Relaxed structures: Rh6NiPt

In Rh6NiPt, every Ni atom was replaced by Co, Zn or Pd. Each began in the structure of Rh6NiPt, and the atoms and the lattice relaxed within its symmetry.

Rh6NiPt (Cmmm), spin-polarized, relaxed in PBEsol:
{"group": "Cmmm", "cell": {"a": 5.328, "b": 7.534, "c": 5.332}, "sites": [["Ni", "2c", 0, 0.5, 0.5], ["Pt", "2a", 0, 0, 0], ["Rh", "2b", 0, 0.5, 0], ["Rh", "2d", 0, 0, 0.5], ["Rh", "8m", 0.25, 0.25, 0.2549]]}

Rh6NiPt (Cmmm), spin-polarized, relaxed in HSE03 (doubtful):
{"group": "Cmmm", "cell": {"a": 5.379, "b": 7.565, "c": 5.363}, "sites": [["Ni", "2c", 0, 0.5, 0.5], ["Pt", "2a", 0, 0, 0], ["Rh", "2b", 0, 0.5, 0], ["Rh", "2d", 0, 0, 0.5], ["Rh", "8m", 0.25, 0.25, 0.2543]]}

Rh6CoPt (Cmmm), spin-polarized, relaxed in PBEsol:
{"group": "Cmmm", "cell": {"a": 5.335, "b": 7.521, "c": 5.344}, "sites": [["Co", "2c", 0, 0.5, 0.5], ["Pt", "2a", 0, 0, 0], ["Rh", "2b", 0, 0.5, 0], ["Rh", "2d", 0, 0, 0.5], ["Rh", "8m", 0.25, 0.25, 0.2558]]}

Rh6CoPt (Cmmm), spin-polarized, relaxed in HSE06 (doubtful):
{"group": "Cmmm", "cell": {"a": 5.405, "b": 7.525, "c": 5.376}, "sites": [["Co", "2c", 0, 0.5, 0.5], ["Pt", "2a", 0, 0, 0], ["Rh", "2b", 0, 0.5, 0], ["Rh", "2d", 0, 0, 0.5], ["Rh", "8m", 0.25, 0.25, 0.2539]]}

Rh6CoPt (Cmmm), spin-polarized, relaxed in HSE03 (doubtful):
{"group": "Cmmm", "cell": {"a": 5.404, "b": 7.53, "c": 5.38}, "sites": [["Co", "2c", 0, 0.5, 0.5], ["Pt", "2a", 0, 0, 0], ["Rh", "2b", 0, 0.5, 0], ["Rh", "2d", 0, 0, 0.5], ["Rh", "8m", 0.25, 0.25, 0.254]]}

Rh6ZnPt (Cmmm), relaxed in PBEsol:
{"group": "Cmmm", "cell": {"a": 5.362, "b": 7.6, "c": 5.358}, "sites": [["Pt", "2a", 0, 0, 0], ["Rh", "2b", 0, 0.5, 0], ["Rh", "2d", 0, 0, 0.5], ["Rh", "8m", 0.25, 0.25, 0.2519], ["Zn", "2c", 0, 0.5, 0.5]]}

Rh6ZnPt (Cmmm), relaxed in HSE06:
{"group": "Cmmm", "cell": {"a": 5.378, "b": 7.589, "c": 5.369}, "sites": [["Pt", "2a", 0, 0, 0], ["Rh", "2b", 0, 0.5, 0], ["Rh", "2d", 0, 0, 0.5], ["Rh", "8m", 0.25, 0.25, 0.2515], ["Zn", "2c", 0, 0.5, 0.5]]}

Rh6ZnPt (Cmmm), relaxed in HSE03:
{"group": "Cmmm", "cell": {"a": 5.383, "b": 7.596, "c": 5.375}, "sites": [["Pt", "2a", 0, 0, 0], ["Rh", "2b", 0, 0.5, 0], ["Rh", "2d", 0, 0, 0.5], ["Rh", "8m", 0.25, 0.25, 0.2514], ["Zn", "2c", 0, 0.5, 0.5]]}

Rh6PdPt (Cmmm), relaxed in PBEsol:
{"group": "Cmmm", "cell": {"a": 5.384, "b": 7.624, "c": 5.383}, "sites": [["Pd", "2c", 0, 0.5, 0.5], ["Pt", "2a", 0, 0, 0], ["Rh", "2b", 0, 0.5, 0], ["Rh", "2d", 0, 0, 0.5], ["Rh", "8m", 0.25, 0.25, 0.2497]]}

Rh6PdPt (Cmmm), relaxed in HSE06:
{"group": "Cmmm", "cell": {"a": 5.385, "b": 7.63, "c": 5.39}, "sites": [["Pd", "2c", 0, 0.5, 0.5], ["Pt", "2a", 0, 0, 0], ["Rh", "2b", 0, 0.5, 0], ["Rh", "2d", 0, 0, 0.5], ["Rh", "8m", 0.25, 0.25, 0.2494]]}

Rh6PdPt (Cmmm), relaxed in HSE03:
{"group": "Cmmm", "cell": {"a": 5.391, "b": 7.635, "c": 5.396}, "sites": [["Pd", "2c", 0, 0.5, 0.5], ["Pt", "2a", 0, 0, 0], ["Rh", "2b", 0, 0.5, 0], ["Rh", "2d", 0, 0, 0.5], ["Rh", "8m", 0.25, 0.25, 0.2494]]}
